Relaxed structures: MnGa

A uniaxial stress strained MnGa along [110]. Positive strain is tensile. The atoms and the rest of the lattice relaxed, so that the only stress is the imposed one.

MnGa (P4/mmm), +1% uniaxial strain along [110], spin-polarized, not the ground state, relaxed in PBEsol:
{"group": "Cmmm", "cell": {"a": 3.851, "b": 3.969, "c": 3.322}, "sites": [["Ga", "2c", 0, 0.5, 0.5], ["Mn", "2a", 0, 0, 0]]}

MnGa (P4/mmm), +2% uniaxial strain along [110], spin-polarized, not the ground state, relaxed in PBEsol:
{"group": "Cmmm", "cell": {"a": 3.853, "b": 4.008, "c": 3.301}, "sites": [["Ga", "2c", 0, 0.5, 0.5], ["Mn", "2a", 0, 0, 0]]}

MnGa (P4/mmm), +3% uniaxial strain along [110], spin-polarized, not the ground state, relaxed in PBEsol:
{"group": "Cmmm", "cell": {"a": 3.857, "b": 4.047, "c": 3.28}, "sites": [["Ga", "2c", 0, 0.5, 0.5], ["Mn", "2a", 0, 0, 0]]}

MnGa (P4/mmm), +3% uniaxial strain along [110], other dimensions held, spin-polarized, not the ground state, relaxed in PBEsol:
{"group": "Cmmm", "cell": {"a": 3.929, "b": 4.047, "c": 3.302}, "sites": [["Ga", "2c", 0, 0.5, 0.5], ["Mn", "2a", 0, 0, 0]]}
